Relaxed structures: ScAgZrS4

In ScAgZrS4, one S atom in 16 (next to 1 Ag, 2 Sc and 1 Zr) was replaced by O or Cl. All runs used one cell of 28 atoms, in which the atoms and the lattice relaxed.

ScAgZrS4 (Imma), relaxed in PBEsol+SOC (our DFT code):
{"group": "Imma", "cell": {"a": 7.492, "b": 7.51, "c": 10.586}, "sites": [["Ag", "4e", 0, 0.25, 0.6212], ["S", "8h", 0, 0.0172, 0.2435], ["S", "8i", 0.2314, 0.25, 0.0105], ["Sc", "4a", 0, 0, 0], ["Zr", "4c", 0.25, 0.25, 0.25]]}

ScAgZrS4 (Imma), relaxed in SCAN+rVV10 (VASP):
{"group": "Imma", "cell": {"a": 7.577, "b": 7.588, "c": 10.606}, "sites": [["Ag", "4e", 0, 0.25, 0.6208], ["S", "8h", 0, 0.0198, 0.2442], ["S", "8i", 0.2294, 0.25, 0.0096], ["Sc", "4a", 0, 0, 0], ["Zr", "4c", 0.25, 0.25, 0.25]]}

ScAgZrS4 (Imma), relaxed in HSE03 (our DFT code):
{"group": "Imma", "cell": {"a": 7.589, "b": 7.613, "c": 10.755}, "sites": [["Ag", "4e", 0, 0.25, 0.6203], ["S", "8h", 0, 0.0207, 0.2422], ["S", "8i", 0.2287, 0.25, 0.0131], ["Sc", "4a", 0, 0, 0], ["Zr", "4c", 0.25, 0.25, 0.25]]}

ScAgZrS4 (Imma), relaxed in vdW-DF-cx (SIESTA):
{"group": "Imma", "cell": {"a": 7.552, "b": 7.558, "c": 10.661}, "sites": [["Ag", "4e", 0, 0.25, 0.6203], ["S", "8h", 0, 0.0186, 0.2428], ["S", "8i", 0.2296, 0.25, 0.0113], ["Sc", "4a", 0, 0, 0], ["Zr", "4c", 0.25, 0.25, 0.25]]}

O substituting for S (next to 1 Ag, 2 Sc and 1 Zr) in ScAgZrS4 (Imma), 1 in 16, relaxed in r2SCAN (our DFT code):
28
Lattice="-7.5674 0 0.0562 0 -7.4907 0 -0.0798 0 10.6676" pbc="T T T"
Sc -7.434 -3.61 0.068
S -1.768 -1.873 0.111
Sc -7.434 -0.135 0.068
O -6.207 -1.873 0.469
Ag -3.647 -5.618 1.227
Zr -5.695 -1.873 2.466
S -7.57 -3.627 2.639
S -7.57 -0.118 2.639
S -3.802 -3.611 2.717
Zr -1.9 -1.873 2.681
S -3.802 -0.135 2.717
Ag -0.1 -5.618 4.09
S -5.578 -1.873 5.121
S -2.085 -1.873 5.215
Sc -3.857 -3.731 5.344
Sc -3.857 -0.014 5.344
S -5.585 -5.618 5.5
S -2.109 -5.618 5.524
Ag -7.548 -1.873 6.593
S -3.855 -7.379 7.981
S -3.855 -3.857 7.981
S -7.611 -7.386 8.149
Zr -5.742 -5.618 8.05
Zr -1.952 -5.618 8.088
S -7.611 -3.85 8.149
Ag -3.999 -1.873 9.518
S -5.85 -5.618 10.599
S -1.658 -5.618 10.588

O substituting for S (next to 1 Ag, 2 Sc and 1 Zr) in ScAgZrS4 (Imma), 1 in 16, relaxed in PBEsol (VASP):
28
Lattice="-7.4869 0 0.0433 0 -7.4344 0 -0.0615 0 10.5657" pbc="T T T"
Sc -7.338 -3.578 0.072
S -1.736 -1.859 0.149
Sc -7.338 -0.14 0.072
O -6.158 -1.859 0.475
Ag -3.628 -5.576 1.216
Zr -5.615 -1.859 2.444
S -7.473 -3.612 2.627
S -7.473 -0.105 2.627
S -3.74 -3.595 2.685
Zr -1.858 -1.859 2.698
S -3.74 -0.122 2.685
Ag -0.114 -5.576 4.046
S -5.532 -1.859 5.073
S -2.06 -1.859 5.206
Sc -3.818 -3.714 5.276
Sc -3.818 -0.003 5.276
S -5.545 -5.576 5.414
S -2.074 -5.576 5.476
Ag -7.463 -1.859 6.537
S -3.85 -7.306 7.875
Zr -5.74 -5.576 7.945
S -3.85 -3.846 7.875
S -0.08 -7.344 8.014
Zr -1.959 -5.576 8.034
S -0.08 -3.807 8.014
Ag -3.629 -1.859 9.196
S -5.765 -5.576 10.481
S -1.629 -5.576 10.517

O substituting for S (next to 1 Ag, 2 Sc and 1 Zr) in ScAgZrS4 (Imma), 1 in 16, relaxed in PBEsol+SOC (our DFT code):
28
Lattice="-7.4856 0 0.0454 0 -7.4296 0 -0.0644 0 10.5622" pbc="T T T"
Sc -7.336 -3.574 0.076
S -1.734 -1.857 0.148
Sc -7.336 -0.141 0.076
O -6.163 -1.857 0.479
Ag -3.626 -5.572 1.216
Zr -5.618 -1.857 2.446
S -7.475 -3.611 2.628
S -7.475 -0.104 2.628
S -3.742 -3.593 2.686
Zr -1.862 -1.857 2.697
S -3.742 -0.122 2.686
Ag -0.114 -5.572 4.045
S -5.531 -1.857 5.074
S -2.062 -1.857 5.204
Sc -3.819 -3.712 5.274
Sc -3.819 -0.003 5.274
S -5.544 -5.572 5.414
S -2.077 -5.572 5.473
Ag -7.465 -1.857 6.536
S -3.849 -7.301 7.871
Zr -5.739 -5.572 7.946
S -3.849 -3.843 7.871
S -0.08 -7.34 8.013
Zr -1.958 -5.572 8.031
S -0.08 -3.804 8.013
Ag -3.627 -1.857 9.19
S -5.767 -5.572 10.48
S -1.63 -5.572 10.514

O substituting for S (next to 1 Ag, 2 Sc and 1 Zr) in ScAgZrS4 (Imma), 1 in 16, relaxed in r2SCAN+rVV10 (our DFT code):
28
Lattice="-7.5297 0 0.0559 0 -7.4452 0 -0.0795 0 10.6033" pbc="T T T"
S -1.78 -1.861 0.078
O -6.149 -1.861 0.431
Ag -3.627 -5.584 1.213
Zr -5.65 -1.861 2.449
S -7.523 -3.61 2.612
Zr -1.881 -1.861 2.642
S -7.523 -0.112 2.612
S -3.777 -3.6 2.701
S -3.777 -0.123 2.701
Ag -0.094 -5.584 4.059
S -5.552 -1.861 5.084
S -2.06 -1.861 5.179
Sc -3.828 -3.704 5.322
Sc -3.828 -0.018 5.322
S -5.553 -5.584 5.459
S -2.088 -5.584 5.487
Ag -7.505 -1.861 6.549
S -3.828 -7.363 7.956
Zr -5.695 -5.584 8.001
Zr -1.948 -5.584 8.041
S -3.828 -3.805 7.956
S -7.567 -7.344 8.086
S -7.567 -3.824 8.086
Ag -4.149 -1.861 9.592
S -5.819 -5.584 10.544
S -1.645 -5.584 10.533
Sc -7.48 -3.589 10.652
Sc -7.48 -0.133 10.652

O substituting for S (next to 1 Ag, 2 Sc and 1 Zr) in ScAgZrS4 (Imma), 1 in 16, relaxed in SCAN+rVV10 (VASP):
28
Lattice="-7.5179 0 0.0546 0 -7.4578 0 -0.0775 0 10.6036" pbc="T T T"
Sc -7.388 -3.594 0.053
S -1.782 -1.864 0.095
Sc -7.388 -0.135 0.053
O -6.136 -1.864 0.434
Ag -3.601 -5.593 1.22
Zr -5.639 -1.864 2.444
S -7.518 -3.615 2.612
S -7.518 -0.114 2.612
S -3.773 -3.609 2.699
Zr -1.881 -1.864 2.656
S -3.773 -0.12 2.699
Ag -0.113 -5.593 4.03
S -5.545 -1.864 5.081
S -2.059 -1.864 5.194
Sc -3.828 -3.714 5.324
Sc -3.828 -0.015 5.324
S -5.563 -5.593 5.456
S -2.083 -5.593 5.488
Ag -7.481 -1.864 6.553
S -3.823 -7.364 7.957
Zr -5.692 -5.593 8.004
Zr -1.938 -5.593 8.039
S -3.823 -3.822 7.957
S -7.56 -7.362 8.09
S -7.56 -3.825 8.09
Ag -4.086 -1.864 9.53
S -5.8 -5.593 10.547
S -1.636 -5.593 10.53

O substituting for S (next to 1 Ag, 2 Sc and 1 Zr) in ScAgZrS4 (Imma), 1 in 16, relaxed in HSE03 (our DFT code):
28
Lattice="-7.5886 0 0.0629 0 -7.5213 0 -0.089 0 10.725" pbc="T T T"
Sc -7.453 -3.622 0.109
Sc -7.453 -0.138 0.109
S -1.745 -1.88 0.17
O -6.278 -1.88 0.54
Ag -3.661 -5.641 1.238
Zr -5.738 -1.88 2.496
S -7.609 -3.633 2.676
S -3.825 -3.609 2.74
Zr -1.923 -1.88 2.733
S -3.825 -0.152 2.74
S -7.609 -0.128 2.676
Ag -0.119 -5.641 4.126
S -5.596 -1.88 5.151
S -2.12 -1.88 5.252
Sc -3.888 -3.756 5.361
Sc -3.888 -0.005 5.361
S -5.613 -5.641 5.55
S -2.139 -5.641 5.569
Ag -7.576 -1.88 6.64
S -3.891 -7.363 7.988
S -3.891 -3.919 7.988
Zr -5.803 -5.641 8.1
Zr -1.967 -5.641 8.137
S -7.655 -7.409 8.221
S -7.655 -3.873 8.221
Ag -3.688 -1.88 9.325
S -5.886 -5.641 10.645
S -1.671 -5.641 10.633

O substituting for S (next to 1 Ag, 2 Sc and 1 Zr) in ScAgZrS4 (Imma), 1 in 16, relaxed in HSE06 (our DFT code):
28
Lattice="-7.5857 0 0.0629 0 -7.5175 0 -0.089 0 10.7227" pbc="T T T"
Sc -7.45 -3.621 0.109
Sc -7.45 -0.138 0.109
S -1.744 -1.879 0.17
O -6.274 -1.879 0.54
Ag -3.66 -5.638 1.237
Zr -5.735 -1.879 2.494
S -7.605 -3.631 2.675
S -3.822 -3.607 2.74
Zr -1.922 -1.879 2.733
S -3.822 -0.152 2.74
S -7.605 -0.128 2.675
Ag -0.12 -5.638 4.126
S -5.593 -1.879 5.149
S -2.119 -1.879 5.251
Sc -3.887 -3.753 5.36
Sc -3.887 -0.005 5.36
S -5.611 -5.638 5.549
S -2.139 -5.638 5.568
Ag -7.572 -1.879 6.637
S -3.89 -7.359 7.987
S -3.89 -3.917 7.987
Zr -5.802 -5.638 8.098
Zr -1.967 -5.638 8.135
S -0.067 -7.406 8.157
S -0.067 -3.871 8.157
Ag -3.69 -1.879 9.326
S -5.883 -5.638 10.641
S -1.67 -5.638 10.63

O substituting for S (next to 1 Ag, 2 Sc and 1 Zr) in ScAgZrS4 (Imma), 1 in 16, relaxed in vdW-DF-cx (SIESTA):
28
Lattice="-7.5118 0 0.0515 0 -7.4375 0 -0.0733 0 10.577" pbc="T T T"
S -1.781 -1.859 0.071
O -6.129 -1.859 0.401
Ag -3.633 -5.578 1.194
Zr -5.599 -1.859 2.435
S -7.478 -3.605 2.593
Zr -1.844 -1.859 2.637
S -7.478 -0.114 2.593
S -3.742 -3.6 2.701
S -3.742 -0.119 2.701
Ag -0.101 -5.578 4.047
S -5.531 -1.859 5.049
S -2.05 -1.859 5.169
Sc -3.81 -3.7 5.313
Sc -3.81 -0.019 5.313
S -5.53 -5.578 5.431
S -2.082 -5.578 5.49
Ag -7.47 -1.859 6.53
S -3.829 -7.365 7.942
S -3.829 -3.791 7.942
Zr -5.696 -5.578 7.964
Zr -1.974 -5.578 8.041
S -7.566 -7.329 8.054
S -7.566 -3.828 8.054
Ag -4.188 -1.859 9.622
S -5.813 -5.578 10.505
S -1.62 -5.578 10.525
Sc -7.455 -3.582 10.608
Sc -7.455 -0.136 10.608

Cl substituting for S (next to 1 Ag, 2 Sc and 1 Zr) in ScAgZrS4 (Imma), 1 in 16, relaxed in r2SCAN (our DFT code):
28
Lattice="-7.4939 0 -0.0524 0 -7.6654 0 0.0738 0 10.8013" pbc="T T T"
Cl -5.725 -1.916 0.063
S -1.694 -1.916 0.139
Ag -3.818 -5.749 1.359
S -7.449 -3.683 2.525
S -7.449 -0.15 2.525
Zr -1.848 -1.916 2.711
S -3.741 -3.684 2.775
S -3.741 -0.149 2.775
Zr -5.593 -1.916 2.856
Ag -7.417 -5.749 3.952
S -5.457 -1.916 5.299
S -1.984 -1.916 5.251
Sc -3.691 -7.635 5.376
Sc -3.691 -3.863 5.376
S -5.444 -5.749 5.493
S -1.945 -5.749 5.501
Ag -0.03 -1.916 6.79
S -3.717 -7.517 7.959
Zr -5.595 -5.749 8.045
S -3.717 -3.981 7.959
Zr -1.838 -5.749 8.051
S 0.034 -7.533 8.225
S 0.034 -3.965 8.225
Ag -3.361 -1.916 9.231
S -5.716 -5.749 10.629
S -1.723 -5.749 10.66
Sc 0.002 -7.587 10.794
Sc 0.002 -3.911 10.794

Cl substituting for S (next to 1 Ag, 2 Sc and 1 Zr) in ScAgZrS4 (Imma), 1 in 16, relaxed in PBEsol (VASP):
28
Lattice="-7.3995 0 -0.0523 0 -7.5774 0 0.0737 0 10.665" pbc="T T T"
Cl -5.645 -1.894 0.059
S -1.687 -1.894 0.127
Ag -3.764 -5.683 1.34
S -7.355 -3.657 2.503
S -7.355 -0.132 2.503
S -3.693 -3.658 2.728
Zr -1.817 -1.894 2.677
S -3.693 -0.13 2.728
Zr -5.514 -1.894 2.813
Ag -7.324 -5.683 3.899
S -5.395 -1.894 5.247
S -1.947 -1.894 5.2
Sc -3.644 -7.549 5.307
Sc -3.644 -3.817 5.307
S -5.39 -5.683 5.411
S -1.907 -5.683 5.419
Ag -0.024 -1.894 6.703
S -3.672 -7.445 7.871
Zr -5.525 -5.683 7.942
Zr -1.815 -5.683 7.95
S -3.672 -3.921 7.871
S 0.032 -7.462 8.107
S 0.032 -3.905 8.107
Ag -3.338 -1.894 9.127
S -5.628 -5.683 10.505
S -1.714 -5.683 10.531
Sc 0.006 -7.503 10.657
Sc 0.006 -3.863 10.657

Cl substituting for S (next to 1 Ag, 2 Sc and 1 Zr) in ScAgZrS4 (Imma), 1 in 16, relaxed in PBEsol+SOC (our DFT code):
28
Lattice="-7.3976 0 -0.0514 0 -7.573 0 0.0724 0 10.6595" pbc="T T T"
Cl -5.645 -1.893 0.062
S -1.684 -1.893 0.126
Ag -3.762 -5.68 1.339
S -7.355 -3.655 2.501
S -7.355 -0.131 2.501
S -3.693 -3.657 2.727
Zr -1.823 -1.893 2.676
S -3.693 -0.13 2.727
Zr -5.518 -1.893 2.812
Ag -7.323 -5.68 3.898
S -5.393 -1.893 5.245
S -1.948 -1.893 5.197
Sc -3.644 -7.544 5.304
Sc -3.644 -3.815 5.304
S -5.387 -5.68 5.408
S -1.908 -5.68 5.415
Ag -0.022 -1.893 6.699
S -3.67 -7.441 7.865
Zr -5.524 -5.68 7.939
Zr -1.814 -5.68 7.946
S -3.67 -3.918 7.865
S 0.033 -7.458 8.104
S 0.033 -3.902 8.104
Ag -3.342 -1.893 9.123
S -5.628 -5.68 10.501
S -1.713 -5.68 10.527
Sc 0.005 -7.499 10.652
Sc 0.005 -3.861 10.652

Cl substituting for S (next to 1 Ag, 2 Sc and 1 Zr) in ScAgZrS4 (Imma), 1 in 16, relaxed in r2SCAN+rVV10 (our DFT code):
28
Lattice="-7.4587 0 -0.0552 0 -7.6312 0 0.0777 0 10.7623" pbc="T T T"
Cl -5.69 -1.908 0.057
S -1.691 -1.908 0.135
Ag -3.802 -5.723 1.355
S -7.412 -3.674 2.512
S -7.412 -0.142 2.512
Zr -1.834 -1.908 2.7
S -3.721 -3.675 2.761
Zr -5.562 -1.908 2.84
S -3.721 -0.14 2.761
Ag -7.38 -5.723 3.932
S -1.967 -1.908 5.235
S -5.433 -1.908 5.281
Sc -3.671 -7.602 5.355
Sc -3.671 -3.845 5.355
S -5.422 -5.723 5.466
S -1.927 -5.723 5.478
Ag -0.027 -1.908 6.766
S -3.7 -7.491 7.93
S -3.7 -3.956 7.93
Zr -5.568 -5.723 8.011
Zr -1.829 -5.723 8.024
S 0.036 -7.508 8.195
S 0.036 -3.939 8.195
Ag -3.353 -1.908 9.205
S -5.678 -5.723 10.59
S -1.716 -5.723 10.625
Sc 0.009 -7.555 10.755
Sc 0.009 -3.891 10.755

Cl substituting for S (next to 1 Ag, 2 Sc and 1 Zr) in ScAgZrS4 (Imma), 1 in 16, relaxed in SCAN+rVV10 (VASP):
28
Lattice="-7.467 0 -0.0569 0 -7.6389 0 0.0806 0 10.717" pbc="T T T"
Cl -5.701 -1.91 0.05
S -1.696 -1.91 0.121
Ag -3.809 -5.729 1.354
S -7.432 -3.673 2.512
S -7.432 -0.146 2.512
S -3.731 -3.675 2.744
Zr -1.849 -1.91 2.687
S -3.731 -0.145 2.744
Zr -5.581 -1.91 2.837
Ag -7.381 -5.729 3.905
S -1.981 -1.91 5.224
Sc -3.674 -7.605 5.328
Sc -3.674 -3.854 5.328
S -5.442 -1.91 5.276
S -5.428 -5.729 5.434
S -1.923 -5.729 5.443
Ag -0.044 -1.91 6.74
S -3.686 -7.492 7.903
S -3.686 -3.967 7.903
Zr -5.557 -5.729 7.98
Zr -1.813 -5.729 7.986
S 0.054 -7.511 8.15
S 0.054 -3.948 8.15
Ag -3.35 -1.91 9.139
S -5.684 -5.729 10.559
S -1.712 -5.729 10.589
Sc 0.013 -7.564 10.71
Sc 0.013 -3.894 10.71

Cl substituting for S (next to 1 Ag, 2 Sc and 1 Zr) in ScAgZrS4 (Imma), 1 in 16, relaxed in HSE06 (our DFT code):
28
Lattice="-7.4722 0 -0.0488 0 -7.6871 0 0.0681 0 10.8351" pbc="T T T"
Cl -5.719 -1.922 0.084
S -1.685 -1.922 0.151
Ag -3.808 -5.765 1.379
S -7.43 -3.684 2.521
S -7.43 -0.159 2.521
Zr -1.844 -1.922 2.719
S -3.732 -3.686 2.8
S -3.732 -0.157 2.8
Zr -5.58 -1.922 2.868
Ag -7.398 -5.765 3.956
S -5.433 -1.922 5.306
S -1.988 -1.922 5.255
Sc -3.681 -7.655 5.394
Sc -3.681 -3.875 5.394
S -5.428 -5.765 5.53
S -1.946 -5.765 5.536
Ag -0.031 -1.922 6.817
S -3.709 -7.526 7.986
S -3.709 -4.005 7.986
Zr -5.584 -5.765 8.074
Zr -1.837 -5.765 8.08
S 0.03 -7.545 8.253
S 0.03 -3.986 8.253
Ag -3.345 -1.922 9.243
S -5.712 -5.765 10.651
S -1.722 -5.765 10.678
Sc -0.006 -7.607 10.829
Sc -0.006 -3.924 10.829

Cl substituting for S (next to 1 Ag, 2 Sc and 1 Zr) in ScAgZrS4 (Imma), 1 in 16, relaxed in vdW-DF-cx (SIESTA):
28
Lattice="-7.4447 0 -0.0604 0 -7.6234 0 0.0853 0 10.7482" pbc="T T T"
Cl -5.681 -1.906 0.062
S -1.682 -1.906 0.14
Ag -3.796 -5.718 1.348
S -7.396 -3.669 2.501
S -7.396 -0.143 2.501
Zr -1.827 -1.906 2.698
S -3.71 -3.67 2.757
Zr -5.549 -1.906 2.834
S -3.71 -0.141 2.757
Ag -7.359 -5.718 3.919
S -1.965 -1.906 5.227
Sc -3.658 -7.593 5.345
Sc -3.658 -3.842 5.345
S -5.411 -1.906 5.275
S -5.404 -5.718 5.454
S -1.919 -5.718 5.471
Ag -0.024 -1.906 6.754
S -3.692 -7.48 7.916
S -3.692 -3.955 7.916
Zr -5.559 -5.718 7.993
Zr -1.824 -5.718 8.014
S 0.037 -7.498 8.182
S 0.037 -3.937 8.182
Ag -3.337 -1.906 9.194
S -5.661 -5.718 10.565
S -1.702 -5.718 10.606
Sc 0.018 -7.55 10.739
Sc 0.018 -3.886 10.739
